Crystal record: Mn6Ga2CN (P4/mmm)

The starting structure is that of Mn3GaN (Pm-3m), with 1/2 of the N replaced by C in one ordered arrangement.

How was it computed?
VASP relaxed the cell in PBE, with PBE PAW potentials (C, N, Mn_pv, Ga_d), a 520 eV cutoff, Gaussian smearing of 0.1 eV. That geometry also served for rSCAN (VASP). A copy was also relaxed with the machine-learned potential PET-OMat-S.

Computing times, on virtual CPUs of a shared server
Method | k-points | One run
PBE (VASP) | 9×9×4 | 5.4 min on 2 CPUs
rSCAN (VASP) | 9×9×4 | 4.6 min on 4 CPUs
PET-OMat-S | n/a | under 1 s on 1 CPU
One run is the wall time to compute the 10-atom cell from scratch, at fixed geometry with those k-points, plus any analysis of its bands, orbitals and charges, which differs between methods.

The density of states is a broadened average over interpolated bands, and can be 20% or more from the value at the Fermi level itself. The formation energy's elemental references include diamond-cubic C and antiferromagnetic fcc Mn. The spins were started parallel, and another order may lie lower. The k-mesh alone can make changes of about 3% in the density of states, so its trend here is hardly resolved.

Where are the atoms?
The crystal is tetragonal (P4/mmm). Its primitive cell in POSCAR format:
Mn6Ga2CN
1.0
0 3.7909 0
0 0 3.7909
7.5815 0 0
C N Mn Ga
1 1 6 2
Direct
0.5 0.5 0.5
0.5 0.5 0
0.5 0.5 0.7521
0.5 0 0
0 0.5 0
0.5 0.5 0.2479
0.5 0 0.5
0 0.5 0.5
0 0 0.7471
0 0 0.2529

What is known of its stability?
At 0 K, PET-OMat-S finds no imaginary vibration in a supercell of 40 atoms.

What does the calculation predict?
Property | PBE | PET-OMat-S | rSCAN
Formation energy (eV/atom) | −0.242 | −0.262 | n/a
Spin moment per atom (μB) | 0.71 | n/a | 1.72
Volume per atom (Å³) | 10.90 | 10.87 | n/a
Bulk modulus (GPa) | 220 | 157 | n/a
Density of states at E_F (states/eV per atom) | 0.75 | n/a | 0.55

It has no band gap in PBE, and the states at the Fermi level are mainly Mn d.